Relaxed structures: CsKI2O6

Biaxial strain was applied to CsKI2O6 in the (001) plane. Positive strain is tensile. Indices refer to the conventional cell of the ordered crystal (Pm). The atoms and the rest of the lattice relaxed, so that the only stress is the imposed one.

CsKI2O6 (Pm), relaxed in HSE06 (VASP):
{"group": "Pm", "cell": {"a": 4.58, "b": 6.49, "c": 6.58, "beta": 91.55}, "sites": [["Cs", "1b", 0.0044, 0.5, 0.4997], ["I", "1a", 0.482, 0, 0.5185], ["I", "1b", 0.5198, 0.5, 0.0117], ["K", "1a", 0.9854, 0, 0.0297], ["O", "1a", 0.0936, 0, 0.4699], ["O", "1b", 0.909, 0.5, 0.9842], ["O", "2c", 0.4877, 0.2854, 0.1829], ["O", "2c", 0.5152, 0.2108, 0.6938]]}

CsKI2O6 (Pm), -0.75% biaxial strain in the (001) plane, relaxed in HSE06 (VASP):
{"group": "Pm", "cell": {"a": 4.545, "b": 6.44, "c": 6.622, "beta": 91.38}, "sites": [["Cs", "1b", 0.003, 0.5, 0.4992], ["I", "1a", 0.4819, 0, 0.5192], ["I", "1b", 0.5199, 0.5, 0.0116], ["K", "1a", 0.989, 0, 0.0322], ["O", "1a", 0.0909, 0, 0.4699], ["O", "1b", 0.9122, 0.5, 0.9836], ["O", "2c", 0.4886, 0.2838, 0.1821], ["O", "2c", 0.5129, 0.2123, 0.6936]]}

CsKI2O6 (Pm), -0.75% biaxial strain in the (001) plane, relaxed in PBEsol (VASP):
{"group": "Pm", "cell": {"a": 4.442, "b": 6.314, "c": 6.449, "beta": 90.95}, "sites": [["Cs", "1b", 0.0022, 0.5, 0.4942], ["I", "1a", 0.4816, 0, 0.5152], ["I", "1b", 0.5192, 0.5, 0.0091], ["K", "1a", 0.994, 0, 0.0186], ["O", "1a", 0.0723, 0, 0.4697], ["O", "1b", 0.9297, 0.5, 0.9806], ["O", "2c", 0.4903, 0.2756, 0.189], ["O", "2c", 0.5102, 0.2184, 0.7008]]}

CsKI2O6 (Pm), -0.75% biaxial strain in the (001) plane, relaxed in r2SCAN (VASP):
{"group": "Pm", "cell": {"a": 4.514, "b": 6.406, "c": 6.533, "beta": 91.62}, "sites": [["Cs", "1b", 0.0046, 0.5, 0.4965], ["I", "1a", 0.4849, 0, 0.5171], ["I", "1b", 0.5162, 0.5, 0.01], ["K", "1a", 0.9848, 0, 0.0227], ["O", "1a", 0.0862, 0, 0.471], ["O", "1b", 0.9156, 0.5, 0.985], ["O", "2c", 0.4852, 0.2806, 0.1848], ["O", "2c", 0.5186, 0.2138, 0.6976]]}

CsKI2O6 (Pm), +0.75% biaxial strain in the (001) plane, relaxed in HSE06 (VASP):
{"group": "Pm", "cell": {"a": 4.614, "b": 6.537, "c": 6.555, "beta": 91.69}, "sites": [["Cs", "1b", 0.0055, 0.5, 0.5005], ["I", "1a", 0.4817, 0, 0.518], ["I", "1b", 0.5203, 0.5, 0.0118], ["K", "1a", 0.9807, 0, 0.0289], ["O", "1a", 0.096, 0, 0.4693], ["O", "1b", 0.9064, 0.5, 0.9842], ["O", "2c", 0.4883, 0.2869, 0.1835], ["O", "2c", 0.5164, 0.2094, 0.6938]]}

CsKI2O6 (Pm), +0.75% biaxial strain in the (001) plane, relaxed in PBEsol (VASP):
{"group": "Pm", "cell": {"a": 4.509, "b": 6.41, "c": 6.392, "beta": 91.16}, "sites": [["Cs", "1b", 0.9958, 0.5, 0.5044], ["I", "1a", 0.5193, 0, 0.4858], ["I", "1b", 0.48, 0.5, 0.9908], ["K", "1a", 0.01, 0, 0.9837], ["O", "1a", 0.9224, 0, 0.531], ["O", "1b", 0.0763, 0.5, 0.0187], ["O", "2c", 0.4876, 0.2157, 0.2993], ["O", "2c", 0.5105, 0.2789, 0.8099]]}

CsKI2O6 (Pm), +0.75% biaxial strain in the (001) plane, relaxed in r2SCAN (VASP):
{"group": "Pm", "cell": {"a": 4.582, "b": 6.503, "c": 6.469, "beta": 91.84}, "sites": [["Cs", "1b", 0.9932, 0.5, 0.5021], ["I", "1a", 0.5157, 0, 0.4842], ["I", "1b", 0.4831, 0.5, 0.99], ["K", "1a", 0.0217, 0, 0.9799], ["O", "1a", 0.9088, 0, 0.5292], ["O", "1b", 0.0899, 0.5, 0.0143], ["O", "2c", 0.4784, 0.211, 0.3025], ["O", "2c", 0.5153, 0.2838, 0.814]]}

CsKI2O6 (Pm), +1.5% biaxial strain in the (001) plane, relaxed in HSE06 (VASP):
{"group": "Pm", "cell": {"a": 4.648, "b": 6.586, "c": 6.524, "beta": 91.89}, "sites": [["Cs", "1b", 0.993, 0.5, 0.499], ["I", "1a", 0.5185, 0, 0.4826], ["I", "1b", 0.479, 0.5, 0.988], ["K", "1a", 0.0275, 0, 0.9728], ["O", "1a", 0.9016, 0, 0.531], ["O", "1b", 0.0959, 0.5, 0.0156], ["O", "2c", 0.4816, 0.2079, 0.3062], ["O", "2c", 0.5107, 0.2885, 0.8157]]}

CsKI2O6 (Pm), +1.5% biaxial strain in the (001) plane, relaxed in PBEsol (VASP):
{"group": "Pm", "cell": {"a": 4.543, "b": 6.458, "c": 6.364, "beta": 91.28}, "sites": [["Cs", "1b", 0.9946, 0.5, 0.5039], ["I", "1a", 0.5197, 0, 0.4864], ["I", "1b", 0.4797, 0.5, 0.9907], ["K", "1a", 0.0131, 0, 0.9851], ["O", "1a", 0.9199, 0, 0.5313], ["O", "1b", 0.0792, 0.5, 0.0184], ["O", "2c", 0.4861, 0.2143, 0.2993], ["O", "2c", 0.5108, 0.2805, 0.8093]]}

CsKI2O6 (Pm), +1.5% biaxial strain in the (001) plane, relaxed in r2SCAN (VASP):
{"group": "Pm", "cell": {"a": 4.616, "b": 6.552, "c": 6.437, "beta": 91.96}, "sites": [["Cs", "1b", 0.992, 0.5, 0.5016], ["I", "1a", 0.5159, 0, 0.4848], ["I", "1b", 0.4828, 0.5, 0.9901], ["K", "1a", 0.0263, 0, 0.9813], ["O", "1a", 0.9064, 0, 0.5292], ["O", "1b", 0.0926, 0.5, 0.0142], ["O", "2c", 0.4766, 0.2096, 0.3025], ["O", "2c", 0.5154, 0.2855, 0.8134]]}

CsKI2O6 (Pm), +1.5% biaxial strain in the (001) plane, other dimensions held, relaxed in HSE06 (VASP):
{"group": "Pm", "cell": {"a": 4.648, "b": 6.586, "c": 6.585, "beta": 91.45}, "sites": [["Cs", "1b", 0.9947, 0.5, 0.4988], ["I", "1a", 0.5201, 0, 0.4815], ["I", "1b", 0.4774, 0.5, 0.9874], ["K", "1a", 0.0171, 0, 0.9689], ["O", "1a", 0.9021, 0, 0.532], ["O", "1b", 0.0943, 0.5, 0.0167], ["O", "2c", 0.4873, 0.2083, 0.3071], ["O", "2c", 0.5098, 0.2884, 0.8167]]}

CsKI2O6 (Pm), +1.5% biaxial strain in the (001) plane, other dimensions held, relaxed in PBEsol (VASP):
{"group": "Pm", "cell": {"a": 4.543, "b": 6.458, "c": 6.42, "beta": 91.05}, "sites": [["Cs", "1b", 0.9958, 0.5, 0.5037], ["I", "1a", 0.5204, 0, 0.4852], ["I", "1b", 0.4787, 0.5, 0.9901], ["K", "1a", 0.0088, 0, 0.9818], ["O", "1a", 0.9199, 0, 0.5318], ["O", "1b", 0.0783, 0.5, 0.0191], ["O", "2c", 0.4891, 0.2146, 0.3002], ["O", "2c", 0.51, 0.2805, 0.8103]]}

CsKI2O6 (Pm), +1.5% biaxial strain in the (001) plane, other dimensions held, relaxed in r2SCAN (VASP):
{"group": "Pm", "cell": {"a": 4.617, "b": 6.552, "c": 6.501, "beta": 91.75}, "sites": [["Cs", "1b", 0.9931, 0.5, 0.5014], ["I", "1a", 0.5165, 0, 0.4837], ["I", "1b", 0.4819, 0.5, 0.9893], ["K", "1a", 0.0213, 0, 0.9779], ["O", "1a", 0.9063, 0, 0.53], ["O", "1b", 0.0918, 0.5, 0.0147], ["O", "2c", 0.4799, 0.2099, 0.3035], ["O", "2c", 0.5147, 0.2854, 0.8144]]}
